Monoclinic Al5NP3Sb from first principles

This crystal was derived from Al5NAs3Sb (Cm; itself made from AlAs by substitution) by replacing As by P.

Method
The geometry is from r2SCAN (our DFT code, 500 eV cutoff) under symmetry constraints. Values from PBEsol (our DFT code) and the machine-learned potential SevenNet-l3i5 follow a separate relaxation.

Computing times, on virtual CPUs of a shared AMD EPYC server
Method | k-points | One run
r2SCAN (our DFT code) | 9×7×9 | 3.2 min on 1 CPU
PBEsol (our DFT code) | 9×7×9 | 1.7 min on 1 CPU
LAK (VASP) | 9×7×9 | not given
mTASK (VASP) | 9×7×9 | not given
HSE06 (our DFT code) | 9×7×9 | 71 s on 12 CPUs
SevenNet-l3i5 | n/a | under 1 s on 1 CPU
One run is the wall time to compute the 10-atom cell from scratch, at fixed geometry with those k-points, plus any analysis of its bands, orbitals and charges, which differs between methods.

The formation energy's elemental references include orthorhombic P. The density of states is a broadened average over interpolated bands, and can be 20% or more from the value at the Fermi level itself.

Properties
Property | r2SCAN | PBEsol | SevenNet-l3i5
Formation energy (eV/atom) | −0.617 | −0.489 | −0.510
Volume per atom (Å³) | 19.41 | 19.21 | 19.60
Bulk modulus (GPa) | n/a | n/a | 78
Density of states within 0.4 eV of E_F (states/eV per atom) | 0.06 | 0.10 | n/a

It has no band gap in r2SCAN, and the states at the Fermi level are mainly Sb p and Al p. It has none in HSE06 either.

Stability
At 0 K, r2SCAN finds no imaginary vibration at the zone centre.

Structure
The crystal is monoclinic (Cm). Its primitive cell in extended XYZ format, in Å:
10
Lattice="0 3.7915 0 -1.4436 0 5.1318 9.9595 -1.8958 0.0611" pbc="T T T"
N 6.897 1.896 3.383
Al 8.259 1.896 4.723
Al 5.145 1.896 4.166
Al 1.343 1.896 3.142
Al 7.101 0 2.451
Al 3.711 0 1.01
P 3.549 1.896 2.389
P 5.988 0 0.339
P 0.704 0 4.365
Sb 9.482 0 1.339